Relaxed structures: In2AlAsSb2

Biaxial strain was applied to In2AlAsSb2 in the (001) plane. Positive strain is tensile. Indices refer to the conventional cell of the ordered crystal (F222). The atoms and the rest of the lattice relaxed, so that the only stress is the imposed one.

In2AlAsSb2 (F222), unstable to distortion according to a learned potential, relaxed in TPSS (VASP):
{"group": "F222", "cell": {"a": 3.124, "b": 7.874, "c": 24.03}, "sites": [["Al", "4c", 0.25, 0.25, 0.25], ["As", "4a", 0, 0, 0], ["In", "8h", 0.25, 0.25, 0.5788], ["Sb", "8g", 0, 0, 0.3262]]}

In2AlAsSb2 (F222), -3% biaxial strain in the (001) plane, relaxed in PBEsol (VASP):
{"group": "F222", "cell": {"a": 2.986, "b": 7.612, "c": 24.4}, "sites": [["Al", "4c", 0.25, 0.25, 0.25], ["As", "4a", 0, 0, 0], ["In", "8h", 0.25, 0.25, 0.5792], ["Sb", "8g", 0, 0, 0.3265]]}

In2AlAsSb2 (F222), -3% biaxial strain in the (001) plane, relaxed in TPSS (VASP):
{"group": "F222", "cell": {"a": 3.027, "b": 7.643, "c": 24.648}, "sites": [["Al", "4c", 0.25, 0.25, 0.25], ["As", "4a", 0, 0, 0], ["In", "8h", 0.25, 0.25, 0.5794], ["Sb", "8g", 0, 0, 0.3254]]}

In2AlAsSb2 (F222), -1.5% biaxial strain in the (001) plane, relaxed in PBEsol (VASP):
{"group": "F222", "cell": {"a": 3.032, "b": 7.73, "c": 24.111}, "sites": [["Al", "4c", 0.25, 0.25, 0.25], ["As", "4a", 0, 0, 0], ["In", "8h", 0.25, 0.25, 0.579], ["Sb", "8g", 0, 0, 0.3269]]}

In2AlAsSb2 (F222), -1.5% biaxial strain in the (001) plane, relaxed in TPSS (VASP):
{"group": "F222", "cell": {"a": 3.074, "b": 7.761, "c": 24.33}, "sites": [["Al", "4c", 0.25, 0.25, 0.25], ["As", "4a", 0, 0, 0], ["In", "8h", 0.25, 0.25, 0.5792], ["Sb", "8g", 0, 0, 0.3258]]}

In2AlAsSb2 (F222), +1.5% biaxial strain in the (001) plane, relaxed in PBEsol (VASP):
{"group": "F222", "cell": {"a": 3.125, "b": 7.966, "c": 23.588}, "sites": [["Al", "4c", 0.25, 0.25, 0.25], ["As", "4a", 0, 0, 0], ["In", "8h", 0.25, 0.25, 0.5784], ["Sb", "8g", 0, 0, 0.3275]]}

In2AlAsSb2 (F222), +1.5% biaxial strain in the (001) plane, relaxed in TPSS (VASP):
{"group": "F222", "cell": {"a": 3.168, "b": 7.997, "c": 23.781}, "sites": [["Al", "4c", 0.25, 0.25, 0.25], ["As", "4a", 0, 0, 0], ["In", "8h", 0.25, 0.25, 0.5785], ["Sb", "8g", 0, 0, 0.3264]]}

In2AlAsSb2 (F222), +3% biaxial strain in the (001) plane, relaxed in PBEsol (VASP):
{"group": "F222", "cell": {"a": 3.171, "b": 8.083, "c": 23.352}, "sites": [["Al", "4c", 0.25, 0.25, 0.25], ["As", "4a", 0, 0, 0], ["In", "8h", 0.25, 0.25, 0.5782], ["Sb", "8g", 0, 0, 0.3277]]}

In2AlAsSb2 (F222), +3% biaxial strain in the (001) plane, relaxed in TPSS (VASP):
{"group": "F222", "cell": {"a": 3.214, "b": 8.115, "c": 23.549}, "sites": [["Al", "4c", 0.25, 0.25, 0.25], ["As", "4a", 0, 0, 0], ["In", "8h", 0.25, 0.25, 0.5783], ["Sb", "8g", 0, 0, 0.3265]]}

In2AlAsSb2 (F222), +3% biaxial strain in the (001) plane, other dimensions held, relaxed in PBEsol (VASP):
{"group": "F222", "cell": {"a": 3.171, "b": 8.083, "c": 23.84}, "sites": [["Al", "4c", 0.25, 0.25, 0.25], ["As", "4a", 0, 0, 0], ["In", "8h", 0.25, 0.25, 0.5782], ["Sb", "8g", 0, 0, 0.327]]}

In2AlAsSb2 (F222), +3% biaxial strain in the (001) plane, other dimensions held, relaxed in TPSS (VASP):
{"group": "F222", "cell": {"a": 3.214, "b": 8.115, "c": 24.045}, "sites": [["Al", "4c", 0.25, 0.25, 0.25], ["As", "4a", 0, 0, 0], ["In", "8h", 0.25, 0.25, 0.5782], ["Sb", "8g", 0, 0, 0.3257]]}
